Tetragonal GdAu3Ge from first principles

The starting structure is that of SrAu3Ge (P4/nmm), with Sr replaced by Gd.

VASP relaxed the atoms and the lattice in PBE+U, with PBE PAW potentials (Ge_d, Gd, Au), a 520 eV cutoff, Gaussian smearing of 0.1 eV, U = 6 eV on Gd f and 5×5×2 k-points along the computed cell's own vectors. The spins are collinear and spin–orbit coupling is left out, so no moment has an orbital part. An atom's moment is the part within a sphere round it, so the atoms' moments needn't add up to the cell's. In a test, a search of spin orders like the one below ended with antiparallel spins for three in four known antiferromagnets, and with parallel ones for seven in eight ferromagnets.

Computing times, on virtual CPUs of a shared Intel Xeon server
Method | k-points | Work | Runs | Total CPU time
PBE+U (VASP) | 5×5×2 | 1 cell of 20 atoms, relaxed | 10 | 15 h
A total includes any relaxation, mostly from another method's geometry, and further runs for band edges, spin states, other properties or references, whose cells and meshes can differ.

A machine-learned potential finds that the relaxed structure, once disturbed, distorts and gains about 9 meV per atom or more. The PBE+U formation energy is against the pure elements, each relaxed by the same method, and has no fitted corrections. In a test on known compounds, such values lay typically 0.05 eV per atom from measured enthalpies, and over 0.18 in one case of ten. It doesn't show whether the crystal is stable against other compounds.

Property | Method and value
Net spin moment of the 20-atom cell | PBE+U gives 0.00 μB
Formation energy | PBE+U gives −0.470 eV/atom
Volume | PBE+U gives 21.07 Å³ per atom

In PBE+U the state given has antiparallel spins that cancel, and no gap or one of under 0.1 eV. Its spins started with sizes of 7 μB on Gd. The cell was doubled to hold this order. The crystal was first relaxed from a start with parallel spins, and two other patterns of signs were then tried at that geometry. The lower lay 6 meV per atom of Gd below the first state, so it was relaxed in its turn and is the one given. The first had parallel spins, with a net moment of 29.14 μB for this cell. So small a difference leaves the true order open. The relaxation kept the symmetry of the atoms and their starting spins. Any distortions of under 0.02 Å were then averaged out.

The crystal is tetragonal (P4/nmm). Its 20-atom cell in fractional coordinates:
a, b, c = 6.07, 6.07, 11.437 Å; α, β, γ = 90°, 90°, 90°
Ge 0.5 0 0.3757
Ge 0 0.5 0.1243
Ge 0.5 0 0.8757
Ge 0 0.5 0.6243
Gd 0.5 0.5 0
Gd 0 0 0
Gd 0.5 0.5 0.5
Gd 0 0 0.5
Au 0.25 0.25 0.25
Au 0.25 0.75 0.25
Au 0.75 0.25 0.25
Au 0.75 0.75 0.25
Au 0.5 0 0.0888
Au 0 0.5 0.4112
Au 0.25 0.25 0.75
Au 0.25 0.75 0.75
Au 0.75 0.25 0.75
Au 0.75 0.75 0.75
Au 0.5 0 0.5888
Au 0 0.5 0.9112

Spin moments in μB, in the same order of atoms:
PBE+U: 0.00 0.00 0.00 0.00 6.94 −6.94 −6.94 6.94 0.00 0.00 0.00 0.00 0.00 0.00 0.00 0.00 0.00 0.00 0.00 0.00